Relaxed structures: Ta2Co

In Ta2Co, every Ta atom was replaced by V, Mo or Hf. Each began in the structure of Ta2Co, and the atoms and the lattice relaxed within its symmetry.

Ta2Co (I4/mcm), relaxed in r2SCAN (our DFT code):
{"group": "I4/mcm", "cell": {"a": 6.08, "c": 4.965}, "sites": [["Co", "4a", 0, 0, 0.25], ["Ta", "8h", 0.1614, 0.3386, 0]]}

Ta2Co (I4/mcm), relaxed in rMS-RPBEl (VASP):
{"group": "I4/mcm", "cell": {"a": 6.07, "c": 4.952}, "sites": [["Co", "4a", 0, 0, 0.25], ["Ta", "8h", 0.1613, 0.3387, 0.5]]}

Ta2Co (I4/mcm), relaxed in HSE06 (our DFT code):
{"group": "I4/mcm", "cell": {"a": 6.043, "c": 5.004}, "sites": [["Co", "4a", 0, 0, 0.25], ["Ta", "8h", 0.1619, 0.3381, 0]]}

Ta2Co (I4/mcm), relaxed in HSE12+SOC (our DFT code):
{"group": "I4/mcm", "cell": {"a": 6.039, "c": 5.015}, "sites": [["Co", "4a", 0, 0, 0.25], ["Ta", "8h", 0.1623, 0.3377, 0]]}

V2Co (I4/mcm), relaxed in rMS-RPBEl (VASP):
{"group": "I4/mcm", "cell": {"a": 5.641, "c": 4.711}, "sites": [["Co", "4a", 0, 0, 0.25], ["V", "8h", 0.1572, 0.3428, 0]]}

V2Co (I4/mcm), relaxed in HSE06 (our DFT code):
{"group": "I4/mcm", "cell": {"a": 5.558, "c": 4.728}, "sites": [["Co", "4a", 0, 0, 0.25], ["V", "8h", 0.1562, 0.3438, 0]]}

V2Co (I4/mcm), relaxed in HSE12+SOC (our DFT code):
{"group": "I4/mcm", "cell": {"a": 5.537, "c": 4.735}, "sites": [["Co", "4a", 0, 0, 0.25], ["V", "8h", 0.1563, 0.3437, 0]]}

Mo2Co (I4/mcm), relaxed in rMS-RPBEl (VASP):
{"group": "I4/mcm", "cell": {"a": 5.907, "c": 4.751}, "sites": [["Co", "4a", 0, 0, 0.25], ["Mo", "8h", 0.157, 0.343, 0.5]]}

Mo2Co (I4/mcm), relaxed in HSE06 (our DFT code):
{"group": "I4/mcm", "cell": {"a": 5.848, "c": 4.775}, "sites": [["Co", "4a", 0, 0, 0.25], ["Mo", "8h", 0.1539, 0.3461, 0]]}

Mo2Co (I4/mcm), relaxed in HSE12+SOC (our DFT code):
{"group": "I4/mcm", "cell": {"a": 5.83, "c": 4.794}, "sites": [["Co", "4a", 0, 0, 0.25], ["Mo", "8h", 0.1541, 0.3459, 0]]}

Hf2Co (I4/mcm), relaxed in rMS-RPBEl (VASP):
{"group": "I4/mcm", "cell": {"a": 6.202, "c": 5.49}, "sites": [["Co", "4a", 0, 0, 0.25], ["Hf", "8h", 0.176, 0.324, 0]]}

Hf2Co (I4/mcm), relaxed in HSE06 (our DFT code):
{"group": "I4/mcm", "cell": {"a": 6.21, "c": 5.585}, "sites": [["Co", "4a", 0, 0, 0.25], ["Hf", "8h", 0.1789, 0.3211, 0]]}

Hf2Co (I4/mcm), relaxed in HSE12+SOC (our DFT code):
{"group": "I4/mcm", "cell": {"a": 6.205, "c": 5.591}, "sites": [["Co", "4a", 0, 0, 0.25], ["Hf", "8h", 0.1796, 0.3204, 0]]}

Hf2Co (I4/mcm), held on the lattice of Ta2Co, relaxed in r2SCAN (our DFT code):
{"group": "I4/mcm", "cell": {"a": 6.079, "c": 4.967}, "sites": [["Co", "4a", 0, 0, 0.25], ["Hf", "8h", 0.165, 0.335, 0]]}

Hf2Co (I4/mcm), held on the lattice of Ta2Co, relaxed in PBEsol (our DFT code):
{"group": "I4/mcm", "cell": {"a": 6.059, "c": 4.922}, "sites": [["Co", "4a", 0, 0, 0.25], ["Hf", "8h", 0.1637, 0.3363, 0.5]]}

Hf2Co (I4/mcm), held on the lattice of Ta2Co, relaxed in rMS-RPBEl (VASP):
{"group": "I4/mcm", "cell": {"a": 6.07, "c": 4.951}, "sites": [["Co", "4a", 0, 0, 0.25], ["Hf", "8h", 0.1647, 0.3353, 0.5]]}

Hf2Co (I4/mcm), held on the lattice of Ta2Co, relaxed in HSE06 (our DFT code):
{"group": "I4/mcm", "cell": {"a": 6.043, "c": 5.005}, "sites": [["Co", "4a", 0, 0, 0.25], ["Hf", "8h", 0.1671, 0.3329, 0]]}

Hf2Co (I4/mcm), held on the lattice of Ta2Co, relaxed in HSE12+SOC (our DFT code):
{"group": "I4/mcm", "cell": {"a": 6.039, "c": 5.014}, "sites": [["Co", "4a", 0, 0, 0.25], ["Hf", "8h", 0.1678, 0.3322, 0]]}
